Ga6AlInSe4S4 (Cm)

This crystal was derived from Ga3AlSe2S2 (P3m1; itself made from Ga2SeS by substitution) by replacing 50% of the Al by In in an ordered pattern.

How was it computed?
We optimised the atoms and lattice with plane-wave rev-vdW-DF2 in VASP, keeping the symmetry. We then ran the hybrid HSE06+D3(BJ) (VASP) on the result.

Computing times, on virtual CPUs of a shared Intel Xeon server
Method | k-points | One run
rev-vdW-DF2 (VASP) | 7×7×7 | 3.2 min on 16 CPUs
r2SCAN+D3(BJ) (VASP) | 7×7×7 | 8.5 min on 16 CPUs
HSE06+D3(BJ) (VASP) | 4×4×4 | 65 min on 16 CPUs
One run is the wall time to compute the 16-atom cell from scratch, at fixed geometry with those k-points, plus any analysis of its bands, orbitals and charges, which differs between methods.

The formation energy's elemental references include the S8 molecule.

Where are the atoms?
The crystal is monoclinic, Cm (No. 8), with a = 32.531 Å, b = 3.724 Å, c = 6.459 Å, β = 101.4°. Its sites are In 2a (0.0860, 0, 0.411); Al 2a (0.5777, 0, 0.918); S 2a (0.4492, 0, 0.781), 2a (0.9495, 0, 0.282), 2a (0.5446, 0, 0.199), 2a (0.0488, 0, 0.728); Ga 2a (0.1677, 0, 0.503), 2a (0.6573, 0, 0.994), 2a (0.8399, 0, 0.506), 2a (0.3402, 0, 0.007), 2a (0.9168, 0, 0.582), 2a (0.4171, 0, 0.083); Se 2a (0.7021, 0, 0.359), 2a (0.1988, 0, 0.878), 2a (0.3021, 0, 0.636), 2a (0.8022, 0, 0.135).

What does the calculation predict?
Method | Band gap (eV) | Formation energy (eV/atom) | Volume per atom (Å³)
rev-vdW-DF2 | 1.08 | −0.664 | 23.97
HSE06+D3(BJ) | 2.03 | n/a | n/a

In rev-vdW-DF2 the gap is direct in this ordered cell; the valence edge is mainly S p and Se p.

What is known of its stability?
At 0 K, the machine-learned potential PET-MAD-S 1.6+D3(BJ) finds no imaginary vibration in a supercell of 64 atoms. Its rev-vdW-DF2 energy of mixing from Ga3AlSe2S2 and Ga3InSe2S2 in the P3m1 structure is −6 meV/atom.